Relaxed structures: NbCr2

In NbCr2, one Nb atom in 8 was replaced by Ag or Sn. All runs used one cell of 24 atoms, in which the atoms and the lattice relaxed.

NbCr2 (Fd-3m), relaxed in BEEF-vdW (VASP):
{"group": "Fd-3m", "origin": 2, "cell": {"a": 6.947}, "sites": [["Cr", "16c", 0, 0, 0], ["Nb", "8b", 0.125, 0.125, 0.625]]}

NbCr2 (Fd-3m), relaxed in TPSS (VASP):
{"group": "Fd-3m", "origin": 2, "cell": {"a": 6.898}, "sites": [["Cr", "16c", 0, 0, 0], ["Nb", "8b", 0.125, 0.125, 0.625]]}

NbCr2 (Fd-3m), relaxed in HSE03 (our DFT code):
{"group": "Fd-3m", "origin": 2, "cell": {"a": 6.873}, "sites": [["Cr", "16c", 0, 0, 0], ["Nb", "8b", 0.125, 0.125, 0.625]]}

Ag substituting for Nb in NbCr2 (Fd-3m), 1 in 8, relaxed in r2SCAN (our DFT code):
{"group": "P-43m", "cell": {"a": 6.898}, "sites": [["Ag", "1b", 0.5, 0.5, 0.5], ["Cr", "4e", 0.126, 0.126, 0.874], ["Cr", "12i", 0.1257, 0.3767, 0.6233], ["Nb", "3d", 0, 0, 0.5], ["Nb", "4e", 0.2528, 0.2528, 0.2528]]}

Ag substituting for Nb in NbCr2 (Fd-3m), 1 in 8, relaxed in PBEsol (our DFT code):
{"group": "P-43m", "cell": {"a": 6.854}, "sites": [["Ag", "1b", 0.5, 0.5, 0.5], ["Cr", "4e", 0.1257, 0.1257, 0.8743], ["Cr", "12i", 0.1258, 0.3766, 0.6234], ["Nb", "3d", 0, 0, 0.5], ["Nb", "4e", 0.2525, 0.2525, 0.2525]]}

Ag substituting for Nb in NbCr2 (Fd-3m), 1 in 8, relaxed in BEEF-vdW (VASP):
{"group": "P-43m", "cell": {"a": 6.937}, "sites": [["Ag", "1b", 0.5, 0.5, 0.5], ["Cr", "4e", 0.1256, 0.1256, 0.8744], ["Cr", "12i", 0.1254, 0.3763, 0.6237], ["Nb", "3d", 0, 0, 0.5], ["Nb", "4e", 0.2523, 0.2523, 0.2523]]}

Ag substituting for Nb in NbCr2 (Fd-3m), 1 in 8, relaxed in TPSS (VASP):
{"group": "P-43m", "cell": {"a": 6.883}, "sites": [["Ag", "1b", 0.5, 0.5, 0.5], ["Cr", "4e", 0.1258, 0.1258, 0.8742], ["Cr", "12i", 0.1258, 0.3767, 0.6233], ["Nb", "3d", 0, 0, 0.5], ["Nb", "4e", 0.2527, 0.2527, 0.2527]]}

Ag substituting for Nb in NbCr2 (Fd-3m), 1 in 8, relaxed in HSE06 (our DFT code):
{"group": "P-43m", "cell": {"a": 6.858}, "sites": [["Ag", "1b", 0.5, 0.5, 0.5], ["Cr", "4e", 0.1266, 0.1266, 0.8734], ["Cr", "12i", 0.1251, 0.3768, 0.6232], ["Nb", "3d", 0, 0, 0.5], ["Nb", "4e", 0.2538, 0.2538, 0.2538]]}

Ag substituting for Nb in NbCr2 (Fd-3m), 1 in 8, relaxed in HSE03 (our DFT code):
{"group": "P-43m", "cell": {"a": 6.862}, "sites": [["Ag", "1b", 0.5, 0.5, 0.5], ["Cr", "4e", 0.1266, 0.1266, 0.8734], ["Cr", "12i", 0.1252, 0.3769, 0.6231], ["Nb", "3d", 0, 0, 0.5], ["Nb", "4e", 0.2536, 0.2536, 0.2536]]}

Sn substituting for Nb in NbCr2 (Fd-3m), 1 in 8, relaxed in r2SCAN (our DFT code):
{"group": "P-43m", "cell": {"a": 6.914}, "sites": [["Cr", "4e", 0.1249, 0.1249, 0.8751], ["Cr", "12i", 0.1251, 0.3758, 0.6242], ["Nb", "3d", 0, 0, 0.5], ["Nb", "4e", 0.2514, 0.2514, 0.2514], ["Sn", "1b", 0.5, 0.5, 0.5]]}

Sn substituting for Nb in NbCr2 (Fd-3m), 1 in 8, relaxed in PBEsol (our DFT code):
{"group": "P-43m", "cell": {"a": 6.871}, "sites": [["Cr", "4e", 0.1247, 0.1247, 0.8753], ["Cr", "12i", 0.1249, 0.3755, 0.6245], ["Nb", "3d", 0, 0, 0.5], ["Nb", "4e", 0.2511, 0.2511, 0.2511], ["Sn", "1b", 0.5, 0.5, 0.5]]}

Sn substituting for Nb in NbCr2 (Fd-3m), 1 in 8, relaxed in BEEF-vdW (VASP):
{"group": "P-43m", "cell": {"a": 6.95}, "sites": [["Cr", "4e", 0.1248, 0.1248, 0.8752], ["Cr", "12i", 0.1247, 0.3755, 0.6245], ["Nb", "3d", 0, 0, 0.5], ["Nb", "4e", 0.251, 0.251, 0.251], ["Sn", "1b", 0.5, 0.5, 0.5]]}

Sn substituting for Nb in NbCr2 (Fd-3m), 1 in 8, relaxed in TPSS (VASP):
{"group": "P-43m", "cell": {"a": 6.898}, "sites": [["Cr", "4e", 0.1249, 0.1249, 0.8751], ["Cr", "12i", 0.1249, 0.3757, 0.6243], ["Nb", "3d", 0, 0, 0.5], ["Nb", "4e", 0.2514, 0.2514, 0.2514], ["Sn", "1b", 0.5, 0.5, 0.5]]}

Sn substituting for Nb in NbCr2 (Fd-3m), 1 in 8, relaxed in HSE06 (our DFT code):
{"group": "P-43m", "cell": {"a": 6.871}, "sites": [["Cr", "4e", 0.1252, 0.1252, 0.8748], ["Cr", "12i", 0.1249, 0.3762, 0.6238], ["Nb", "3d", 0, 0, 0.5], ["Nb", "4e", 0.2521, 0.2521, 0.2521], ["Sn", "1b", 0.5, 0.5, 0.5]]}

Sn substituting for Nb in NbCr2 (Fd-3m), 1 in 8, relaxed in HSE03 (our DFT code):
{"group": "P-43m", "cell": {"a": 6.875}, "sites": [["Cr", "4e", 0.1252, 0.1252, 0.8748], ["Cr", "12i", 0.1249, 0.3762, 0.6238], ["Nb", "3d", 0, 0, 0.5], ["Nb", "4e", 0.252, 0.252, 0.252], ["Sn", "1b", 0.5, 0.5, 0.5]]}
